TaVPt8 (Cmmm)

This crystal was modelled from TaAu4 (I4/mmm) by replacing 50% of the Ta by Zr in an ordered pattern, then replacing Au by Pt, then replacing Zr by V.

Method
r2SCAN: meta-GGA DFT (our DFT code), gave the structure
HSE06: hybrid DFT (our DFT code), relaxed for itself
PET-OMAD-S: machine-learned potential, relaxed for itself
optB88-vdW: plane-wave DFT (VASP), at the r2SCAN geometry

Computing times, on virtual CPUs of a shared AMD EPYC server
Method | k-points | One run
r2SCAN (our DFT code) | 8×8×8 | 2.1 min on 1 CPU
r2SCAN (VASP) | 8×8×8 | not given
optB88-vdW (VASP) | 8×8×8 | not given
rMS-RPBEl (VASP) | 8×8×8 | not given
HSE06 (our DFT code) | 8×8×8 | 74 s on 16 CPUs
PET-OMAD-S | n/a | under 1 s on 1 CPU
One run is the wall time to compute the 10-atom cell from scratch, at fixed geometry with those k-points, plus any analysis of its bands, orbitals and charges, which differs between methods.

HSE06 tends to make a metal's bands too wide and its moments too large, so a GGA is often nearer to measurement. The density of states is a broadened average over interpolated bands, and can be 20% or more from the value at the Fermi level itself. A review of the runs doubts the density of states, as the k-mesh, or the interpolation on it, may be too coarse.

Structure
The crystal is orthorhombic (Cmmm). Its primitive cell in POSCAR format:
TaVPt8
1.0
-2.7569 2.7569 0
-2.7571 -2.7571 0
-1.3785 -1.3785 10.023
V Ta Pt
1 1 8
Direct
0 0 0
0.5 0.5 0
0 0.8011 0.3977
0.5 0.2993 0.4013
0.5 0.7007 0.5987
0 0.1989 0.6023
0 0.5943 0.8114
0.5 0.0945 0.8109
0.5 0.9055 0.1891
0 0.4057 0.1886

Properties
Property | Method and value
Formation energy (eV/atom) | r2SCAN gives −0.375, HSE06 gives −0.433, PET-OMAD-S gives −0.346
Volume per atom (Å³) | r2SCAN gives 15.24, HSE06 gives 15.11, PET-OMAD-S gives 14.98
Bulk modulus (GPa) | PET-OMAD-S gives 250
Density of states at E_F (states/eV per atom) | r2SCAN gives 1.07, HSE06 gives 0.64, optB88-vdW gives 1.17

It has no band gap in r2SCAN, and the states at the Fermi level are mainly Pt d. It has none in HSE06 either. With 11×11×11 k-points in place of 8×8×8, r2SCAN gives a density of states at E_F of 0.96 states/eV per atom.

Stability
At 0 K, PET-OMAD-S finds no imaginary vibration in a supercell of 40 atoms.